Magnetic moments of Ag2PdCoF7 (Imma)

The starting structure is that of Na2NiVF7 (Imma), with V replaced by Co, Ni replaced by Pd, and Na replaced by Ag.

Method
VASP relaxed the atoms and the lattice in PBE+U, with PBE PAW potentials (F, Co, Pd, Ag), a 520 eV cutoff, Gaussian smearing of 0.05 eV, U = 3.32 eV on Co d and 4×4×4 k-points along the computed cell's own vectors. r2SCAN was run once at that geometry, with no U, from the same starting spins. The spins are collinear and spin–orbit coupling is left out, so no moment has an orbital part. An atom's moment is the part within a sphere round it, so the atoms' moments needn't add up to the cell's. In a test, such moments on V to Ni lay typically 0.2 to 0.4 μB from measured ordered moments. In a test, a search of spin orders like the one below ended with antiparallel spins for three in four known antiferromagnets, and with parallel ones for seven in eight ferromagnets.

Computing times, on virtual CPUs of a shared Intel Xeon server
Method | k-points | Work | Runs | Total CPU time
PBE+U (VASP) | 4×4×4 | 1 cell of 22 atoms, relaxed | 9 | 26 h
r2SCAN (VASP) | 4×4×4 | 1 cell of 22 atoms, fixed geometry | 1 | 11 h
A total includes any relaxation, mostly from another method's geometry, and further runs for band edges, spin states, other properties or references, whose cells and meshes can differ.

In a metal, r2SCAN tends to overstate moments. The PBE+U formation energy is against the pure elements, each relaxed by the same method but with no U on Co. It includes the fitted corrections of Wang et al. (2021) that the Materials Project uses: −0.462 eV for each F and −1.638 eV for each Co. In a test on known compounds, such values lay typically 0.05 eV per atom from measured enthalpies, and over 0.18 in one case of ten. It doesn't show whether the crystal is stable against other compounds.

Results
Net spin moment of the 22-atom cell: PBE+U gives 5.50 μB, r2SCAN gives 5.50 μB
Formation energy: PBE+U gives −1.687 eV/atom
Volume: PBE+U gives 14.44 Å³ per atom

In PBE+U the state given has parallel spins, and no gap or one of under 0.1 eV. Its spins started with sizes of 4 μB on Co. The crystal was first relaxed from a start with parallel spins, and one other pattern of signs was then tried at that geometry. The first state is the one given. The other had antiparallel spins that cancel, and lay 33 meV per atom of Co above it. An order that wasn't tried may lie lower. The same was done from low starting moments on Co, which ended 81 meV per atom higher, with up to 1.0 μB on Co. The relaxation kept the symmetry of the atoms and their starting spins. Any distortions of under 0.02 Å were then averaged out.

Structure
The crystal is orthorhombic, Imma (No. 74), with a = 8.063 Å, b = 10.323 Å, c = 7.632 Å. These and the sites are of the conventional cell, and the computed one has 22 atoms.

Element | Site | Position | Spin moment in PBE+U (μB) | Spin moment in r2SCAN (μB)
F | 4e | 0, 1/4, 0.1622 | −0.04 | −0.05
F | 8h | 0, 0.0965, 0.7284 | 0.03 | 0.04
F | 16j | 0.3010, 0.1172, 0.0679 | 0.02 | 0.02
Co | 4b | 0, 0, 1/2 | 2.77 | 2.79
Pd | 4c | 1/4, 1/4, 1/4 | −0.14 | −0.23
Ag | 4d | 1/4, 1/4, 3/4 | 0.00 | 0.01
Ag | 4a | 0, 0, 0 | 0.00 | 0.01